Computed properties of HfTiMoS6 (R3)

HfTiMoS6 was derived from HfNbSnS6 (R3; itself made from SnS2 by substitution) by replacing Sn by Mo, then replacing Nb by Ti.

How was it computed?
Our DFT code relaxed the cell in r2SCAN+rVV10, with our DFT code's soft PAW datasets, plane waves to 500 eV, Gaussian smearing of 0.1 eV. That geometry also served for the hybrid HSE06 (our DFT code). A copy was also relaxed with rVV10 (VASP) and LDA (our DFT code).

Computing times, on virtual CPUs of a shared AMD EPYC server
Method | k-points | One run
r2SCAN+rVV10 (our DFT code) | 7×7×7 | 98 s on 2 CPUs
r2SCAN+rVV10 (VASP) | 7×7×7 | not given
rVV10 (VASP) | 7×7×7 | not given
LDA (our DFT code) | 7×7×7 | 87 s on 1 CPU
mBEEF (VASP) | 7×7×7 | not given
HSE06 (our DFT code) | 7×7×7 | 2.2 min on 16 CPUs
PBEsol+DMFT (w2dynamics) | 8×8×8 | not given
One run is the wall time to compute the 9-atom cell from scratch, at fixed geometry with those k-points, plus any analysis of its bands, orbitals and charges, which differs between methods. DMFT's k-points and times are for primitive cells, which can have fewer atoms, and one run covers its bands and all the iterations of its loop.

The formation energy's elemental references include the S8 molecule. HSE06 tends to make a metal's bands too wide and its moments too large, so a GGA is often nearer to measurement. The density of states is a broadened average over interpolated bands, and can be 20% or more from the value at the Fermi level itself. The spins were started parallel, and another order may lie lower.

Where are the atoms?
{"space_group": "R3 (No. 146, hexagonal axes)", "abc_angstrom": [5.993, 5.993, 17.392], "angles": [90, 90, 120], "sites": [["S", "9b", 0.0081, 0.3306, 0.25], ["S", "9b", 0.0025, 0.6584, 0.0833], ["Ti", "3a", 0, 0, 0.3332], ["Mo", "3a", 0, 0, 0.6667], ["Hf", "3a", 0, 0, 0.0001]]}

What does the calculation predict?
Method | Formation energy (eV/atom) | Spin moment per atom (μB) | Volume per atom (Å³) | Density of states at E_F (states/eV per atom)
r2SCAN+rVV10 | −1.368 | 0.22 | 20.04 | 0.32
HSE06 | n/a | 0.22 | n/a | 0.23
rVV10 | −1.224 | 0.20 | 20.25 | 0.45
LDA | n/a | 0.00 | n/a | 0.59

It has no band gap in r2SCAN+rVV10, and the states at the Fermi level are mainly S p and Mo d. It has none in HSE06 either. Dynamical mean-field theory (PBEsol+DMFT in w2dynamics; U = 3.2 eV and J = 0.53 eV on Mo d; U = 3.7 eV and J = 0.57 eV on Ti d; a static U of 3 eV on S p) describes the paramagnet at 600 K. Such results depend on U and J, and some true Mott insulators stay metals. The paramagnet is a bad metal, in which d electrons of Mo scatter too strongly to form quasiparticles, so it has no mass enhancement. It has unscreened d moments of up to 1.2 μB.